Relaxed structures: Ti4NiZn

Films of Ti4NiZn were cut with (110) or (101) faces. Each has the bulk's composition, and bare surfaces. The in-plane lattice was held at the bulk's, and all atoms relaxed.

The (101) surface of Ti4NiZn (P4/mmm), 11.4 Å film, relaxed in r2SCAN:
24
Lattice="10.7294 0 0 0 2.9805 0 0 0 23.5102" pbc="T T F"
Ti 1.002 1.49 6.631
Ti 6.756 0 6.658
Zn 4.372 1.49 7.24
Ni 10.065 0 7.656
Ti 2.357 0 8.395
Ti 8.107 1.49 8.458
Ti 5.852 0 9.234
Ti 0.242 1.49 9.441
Zn 3.734 1.49 10.232
Ni 9.042 0 10.418
Ti 1.671 0 11.33
Ti 7.132 1.49 11.253
Ti 4.93 0 12.18
Ti 10.198 1.49 12.257
Ni 8.288 0 13.092
Zn 2.867 1.49 13.278
Ti 6.359 1.49 14.069
Ti 0.749 0 14.276
Ti 4.244 0 15.115
Ti 9.223 1.49 15.052
Ni 7.266 0 15.855
Zn 2.229 1.49 16.27
Ti 10.574 0 16.852
Ti 5.599 1.49 16.879

The (101) surface of Ti4NiZn (P4/mmm), 11.4 Å film, relaxed in PBEsol:
24
Lattice="10.6538 0 0 0 2.9555 0 0 0 23.5102" pbc="T T F"
Ti 6.73 0 6.716
Ti 1.114 1.478 6.661
Zn 4.322 1.478 7.26
Ni 10.017 0 7.614
Ti 2.358 0 8.468
Ti 8.061 1.478 8.486
Ti 5.815 0 9.245
Ti 0.213 1.478 9.419
Zn 3.746 1.478 10.293
Ni 8.981 0 10.457
Ti 1.636 0 11.289
Ti 7.07 1.478 11.258
Ti 4.918 0 12.221
Ti 10.138 1.478 12.252
Ni 8.228 0 13.053
Zn 2.808 1.478 13.217
Ti 6.341 1.478 14.091
Ti 0.739 0 14.265
Ti 4.196 0 15.042
Ti 9.147 1.478 15.024
Ni 7.191 0 15.896
Zn 2.232 1.478 16.251
Ti 10.479 0 16.795
Ti 5.441 1.478 16.849
